Relaxed structures: Al4N3P

Hydrostatic pressure was applied to Al4N3P. The atoms and the lattice relaxed at each pressure.

Al4N3P (P-43m), relaxed in r2SCAN (VASP):
{"group": "P-43m", "cell": {"a": 4.65}, "sites": [["Al", "4e", 0.2723, 0.2723, 0.7277], ["N", "3c", 0, 0.5, 0.5], ["P", "1a", 0, 0, 0]]}

Al4N3P (P-43m), at 4 GPa, relaxed in r2SCAN (VASP):
{"group": "P-43m", "cell": {"a": 4.614}, "sites": [["Al", "4e", 0.2726, 0.2726, 0.7274], ["N", "3c", 0, 0.5, 0.5], ["P", "1a", 0, 0, 0]]}

Al4N3P (P-43m), at 4 GPa, relaxed in PBEsol (VASP):
{"group": "P-43m", "cell": {"a": 4.618}, "sites": [["Al", "4e", 0.2731, 0.2731, 0.7269], ["N", "3c", 0, 0.5, 0.5], ["P", "1a", 0, 0, 0]]}

Al4N3P (P-43m), at 4 GPa, relaxed in LDA (GPAW):
{"group": "P-43m", "cell": {"a": 4.591}, "sites": [["Al", "4e", 0.2731, 0.2731, 0.7269], ["N", "3c", 0, 0.5, 0.5], ["P", "1a", 0, 0, 0]]}

Al4N3P (P-43m), at 8 GPa, relaxed in r2SCAN (VASP):
{"group": "P-43m", "cell": {"a": 4.581}, "sites": [["Al", "4e", 0.2729, 0.2729, 0.7271], ["N", "3c", 0, 0.5, 0.5], ["P", "1a", 0, 0, 0]]}

Al4N3P (P-43m), at 8 GPa, relaxed in PBEsol (VASP):
{"group": "P-43m", "cell": {"a": 4.584}, "sites": [["Al", "4e", 0.2734, 0.2734, 0.7266], ["N", "3c", 0, 0.5, 0.5], ["P", "1a", 0, 0, 0]]}

Al4N3P (P-43m), at 8 GPa, relaxed in LDA (GPAW):
{"group": "P-43m", "cell": {"a": 4.558}, "sites": [["Al", "4e", 0.2733, 0.2733, 0.7267], ["N", "3c", 0, 0.5, 0.5], ["P", "1a", 0, 0, 0]]}

Al4N3P (P-43m), at 12 GPa, relaxed in r2SCAN (VASP):
{"group": "P-43m", "cell": {"a": 4.551}, "sites": [["Al", "4e", 0.2732, 0.2732, 0.7268], ["N", "3c", 0, 0.5, 0.5], ["P", "1a", 0, 0, 0]]}

Al4N3P (P-43m), at 12 GPa, relaxed in PBEsol (VASP):
{"group": "P-43m", "cell": {"a": 4.553}, "sites": [["Al", "4e", 0.2736, 0.2736, 0.7264], ["N", "3c", 0, 0.5, 0.5], ["P", "1a", 0, 0, 0]]}

Al4N3P (P-43m), at 12 GPa, relaxed in LDA (GPAW):
{"group": "P-43m", "cell": {"a": 4.529}, "sites": [["Al", "4e", 0.2735, 0.2735, 0.7265], ["N", "3c", 0, 0.5, 0.5], ["P", "1a", 0, 0, 0]]}

Al4N3P (P-43m), at 16 GPa, relaxed in r2SCAN (VASP):
{"group": "P-43m", "cell": {"a": 4.523}, "sites": [["Al", "4e", 0.2734, 0.2734, 0.7266], ["N", "3c", 0, 0.5, 0.5], ["P", "1a", 0, 0, 0]]}

Al4N3P (P-43m), at 16 GPa, relaxed in PBEsol (VASP):
{"group": "P-43m", "cell": {"a": 4.524}, "sites": [["Al", "4e", 0.2738, 0.2738, 0.7262], ["N", "3c", 0, 0.5, 0.5], ["P", "1a", 0, 0, 0]]}

Al4N3P (P-43m), at 16 GPa, relaxed in LDA (GPAW):
{"group": "P-43m", "cell": {"a": 4.501}, "sites": [["Al", "4e", 0.2737, 0.2737, 0.7263], ["N", "3c", 0, 0.5, 0.5], ["P", "1a", 0, 0, 0]]}
